Relaxed structures: Na2CoGeO4

In Na2CoGeO4, the spins of the Co atoms were started parallel, alternating in sign from one plane of Co to the next, or absent. Indices refer to the conventional cell of the ordered crystal (Pmn21). The atoms, the lattice and the sizes of the moments relaxed in each state.

Na2CoGeO4 (Pmn21), spins ferromagnetic, relaxed in PBEsol (GPAW):
{"group": "Pmn2_1", "cell": {"a": 6.383, "b": 6.226, "c": 5.372}, "sites": [["Co", "2a", 0, 0.1511, 0.0049], ["Ge", "2a", 0, 0.8493, 0.4995], ["Na", "4b", 0.248, 0.3353, 0.5108], ["O", "2a", 0, 0.1058, 0.6445], ["O", "2a", 0, 0.8768, 0.1689], ["O", "4b", 0.2315, 0.6981, 0.5803]]}

Na2CoGeO4 (Pmn21), spins alternating (001) planes, relaxed in PBEsol (GPAW):
{"group": "Pmn2_1", "cell": {"a": 6.383, "b": 6.228, "c": 5.369}, "sites": [["Co", "2a", 0, 0.3487, 0.9951], ["Ge", "2a", 0, 0.6508, 0.5005], ["Na", "4b", 0.2479, 0.1647, 0.489], ["O", "2a", 0, 0.3943, 0.3555], ["O", "2a", 0, 0.6232, 0.8312], ["O", "4b", 0.2314, 0.802, 0.4198]]}

Na2CoGeO4 (Pmn21), no spin, relaxed in PBEsol (GPAW):
{"group": "Pmn2_1", "cell": {"a": 6.628, "b": 6.026, "c": 5.22}, "sites": [["Co", "2a", 0, 0.194, 0.0175], ["Ge", "2a", 0, 0.8776, 0.5004], ["Na", "4b", 0.239, 0.6636, 0.0156], ["O", "2a", 0, 0.1444, 0.6531], ["O", "2a", 0, 0.9089, 0.1595], ["O", "4b", 0.2269, 0.7193, 0.5691]]}
